Relaxed structures: Fe3Ga

In Fe3Ga, one Ga atom in 6 was replaced by Ag or Pt. All runs used one cell of 24 atoms, in which the atoms and the lattice relaxed.

Ag substituting for Ga in Fe3Ga (P63/mmc), 1 in 6, spin-polarized, relaxed in PBEsol:
{"group": "R32", "cell": {"a": 8.879, "c": 12.39}, "sites": [["Ag", "3a", 0, 0, 0], ["Fe", "9d", 0, 0.5054, 0], ["Fe", "9e", 0, 0.8288, 0.5], ["Fe", "18f", 0.0015, 0.824, 0.1684], ["Fe", "18f", 0.0045, 0.5104, 0.3328], ["Ga", "6c", 0, 0, 0.3329], ["Ga", "9e", 0, 0.3349, 0.5]]}

Pt substituting for Ga in Fe3Ga (P63/mmc), 1 in 6, spin-polarized, relaxed in PBEsol:
{"group": "R32", "cell": {"a": 8.819, "c": 12.307}, "sites": [["Fe", "9d", 0, 0.5053, 0], ["Fe", "9e", 0, 0.8259, 0.5], ["Fe", "18f", 0.0005, 0.8261, 0.1676], ["Fe", "18f", 0.0022, 0.5092, 0.3332], ["Ga", "6c", 0, 0, 0.3336], ["Ga", "9e", 0, 0.3342, 0.5], ["Pt", "3a", 0, 0, 0]]}
